Crystal record: CuAgIn2 (P3m1)

This crystal was modelled from PdAgIn2 (P3m1; itself made from In by substitution) by replacing Pd by Cu.

Structure relaxed by PBEsol in the program VASP. Relaxed separately: the machine-learned potential SevenNet-l3i5.

Computing times, on virtual CPUs of a shared server
Method | k-points | One run
PBEsol (VASP) | 13×13×4 | 96 s on 1 CPU
r2SCAN (VASP) | 13×13×4 | 6.1 min on 2 CPUs
SevenNet-l3i5 | n/a | under 1 s on 1 CPU
One run is the wall time to compute the 4-atom cell from scratch, at fixed geometry with those k-points, plus any analysis of its bands, orbitals and charges, which differs between methods.

A machine-learned potential finds that this structure, once disturbed, distorts and gains at least 84 meV per atom. The plasma energy is the unscreened one, from the bands' slopes on the Fermi surface, which was sampled on a fine grid of its own, and not on the k-mesh. It is not the plasmon's energy, which is shifted by transitions between bands. Among metals that have been measured, Drude fits to optical data mostly come within 10% of such values for simple and noble metals. They are up to about 40% lower for transition metals and their compounds, and lower still for strongly correlated ones. The mean over directions is a root mean square. The product ρλ of resistivity and mean free path follows from the Fermi surface alone, which was sampled on a fine grid of its own, and not on the k-mesh. It assumes one mean free path λ for all electrons, and gives neither ρ nor λ by itself. The smaller it is, the less resistivity a thin film's or wire's surfaces add. As a guide to real films it is rough: among metals that have been measured, fits to resistivity against thickness match it for some, and are larger for most, at times tenfold. The mean over directions is a harmonic one.

Property | Method and value
Formation energy (eV/atom) | PBEsol gives 0.144, SevenNet-l3i5 gives 0.104
Volume per atom (Å³) | PBEsol gives 19.17, SevenNet-l3i5 gives 20.45
Drude plasma energy (mean over directions), in eV | PBEsol gives 8.08
Resistivity times mean free path, ρλ (mean over directions), in 10⁻¹⁶ Ω m² | PBEsol gives 9.10

It has no band gap in PBEsol.

At 0 K, SevenNet-l3i5 finds almost no stiffness against one strain. In PBEsol it is unstable against its elements.

data_CuAgIn2
_symmetry_space_group_name_H-M 'P3m1'
_symmetry_Int_Tables_number 156
_cell_length_a 3.118
_cell_length_b 3.118
_cell_length_c 9.104
_cell_angle_alpha 90
_cell_angle_beta 90
_cell_angle_gamma 120
loop_
_atom_site_label
_atom_site_fract_x
_atom_site_fract_y
_atom_site_fract_z
Cu1 0 0 0.4894
Ag1 0.3333 0.6667 0.2781
In1 0 0 0.019
In2 0.6667 0.3333 0.7135